Computed properties of ZrSnS4 (Pmc21)

The starting structure is that of SnS2 (P6_3mc), with 1/2 of the Sn replaced by Zr in one ordered arrangement.

How was it computed?
Structure relaxed by HSE06+D3 in the program VASP. Also run on that structure: G0W0@r2SCAN (VASP). Relaxed separately: r2SCAN+D3(BJ) (our DFT code).

Computing times, on virtual CPUs of a shared AMD EPYC server
Method | k-points | One run
HSE06+D3 (VASP) | 5×3×2 | not given
r2SCAN+D3(BJ) (our DFT code) | 7×4×2 | 91 s on 1 CPU
LAK (VASP) | 7×4×2 | not given
HLE17 (VASP) | 7×4×2 | not given
HISS (our DFT code) | 4×2×1 | 77 s on 1 CPU
G0W0@r2SCAN (VASP) | 6×4×2 | not given
One run is the wall time to compute the 12-atom cell from scratch, at fixed geometry with those k-points, plus any analysis of its bands, orbitals and charges, which differs between methods. Semilocal runs correct the energies, forces and stresses of HSE06+D3 (VASP) for a coarse k-mesh, and a single run's time leaves them out.

The G0W0@r2SCAN gap is rough, as its basis and k-mesh aren't fully converged. The formation energy's elemental references include the S8 molecule. HSE06+D3 (VASP): In tests on layered crystals, this functional mostly had a layer's own lattice within 1%, but put the layers 2 to 3% too far apart. The HSE06+D3 k-mesh is coarse, which can put its gap about 0.05 eV off.

Where are the atoms?
{"space_group": "Pmc21 (No. 26)", "abc_angstrom": [3.642, 6.397, 12.183], "angles": [90, 90, 90], "sites": [["S", "2a", 0, 0.6692, 0.2555], ["S", "2b", 0.5, 0.1719, 0.2567], ["S", "2a", 0, 0.0073, 0.9941], ["S", "2b", 0.5, 0.4921, 0.4937], ["Zr", "2b", 0.5, 0.1686, 0.8742], ["Sn", "2a", 0, 0.3314, 0.3757]]}

What does the calculation predict?
Band gap (eV): HSE06+D3 gives 1.13, G0W0@r2SCAN gives 1.28, r2SCAN+D3(BJ) gives 0.45
Formation energy (eV/atom): r2SCAN+D3(BJ) gives −1.173
Volume per atom (Å³): HSE06+D3 gives 23.65, r2SCAN+D3(BJ) gives 23.18
Harmonic-mean electron mass (m_e): r2SCAN+D3(BJ) gives 0.528

rVV10 in our DFT code disagrees on the band gap, giving 0.00 eV. The machine-learned potential PET-OMAD-S+D3(BJ) disagrees on the volume per atom, giving 21.11 Å³.

What is known of its stability?
At 0 K, rVV10 in our DFT code finds no imaginary vibration at the zone centre.